Crystal record: Mg5Se2Te3 (I-4m2)

Mg5Se2Te3 was built from Cd5Se2Te3 (I-4m2; itself made from CdTe by substitution) by replacing Cd by Mg.

How was it computed?
We optimised the atoms and lattice with plane-wave PBEsol in VASP, keeping the symmetry. For comparison we relaxed it with the machine-learned potential PET-OMAD-S+D3(BJ).

Computing times, on virtual CPUs of a shared server
Method | k-points | One run
PBEsol (VASP) | 6×6×6 | 2.4 min on 1 CPU
PET-OMAD-S+D3(BJ) | n/a | under 1 s on 1 CPU
One run is the wall time to compute the 10-atom cell from scratch, at fixed geometry with those k-points, plus any analysis of its bands, orbitals and charges, which differs between methods.

Spin-orbit coupling is left out of the properties listed below, though the crystal holds Te.

Where are the atoms?
The crystal is tetragonal (I-4m2). Its primitive cell in fractional coordinates:
a, b, c = 4.423, 4.423, 15.806 Å; α, β, γ = 98.04°, 81.96°, 90°
Se 0.3481 0.1519 0.3039
Se 0.1519 0.3481 0.6961
Mg 0.6074 0.3926 0.7851
Mg 0 0 0
Mg 0.3926 0.6074 0.2149
Mg 0.8035 0.1965 0.393
Mg 0.1965 0.8035 0.607
Te 0.9462 0.5538 0.1076
Te 0.75 0.75 0.5
Te 0.5538 0.9462 0.8924

What does the calculation predict?
Property | PBEsol | PET-OMAD-S+D3(BJ)
Band gap (eV) | 1.98 | n/a
Formation energy (eV/atom) | −0.963 | −0.910
Volume per atom (Å³) | 30.31 | 29.17
Bulk modulus (GPa) | n/a | 43
Harmonic-mean electron mass (m_e) | 0.196 | n/a
Highest TO phonon at Γ (cm⁻¹) | 298 | 304

In PBEsol the gap is direct; the valence edge is mainly Te p; the conduction edge is mainly Mg s, Se s and Te s. Local-orbital RPBE in the program SIESTA disagrees on the volume per atom, giving 32.87 Å³.

What is known of its stability?
At 0 K, PBEsol finds no imaginary vibration at the zone centre.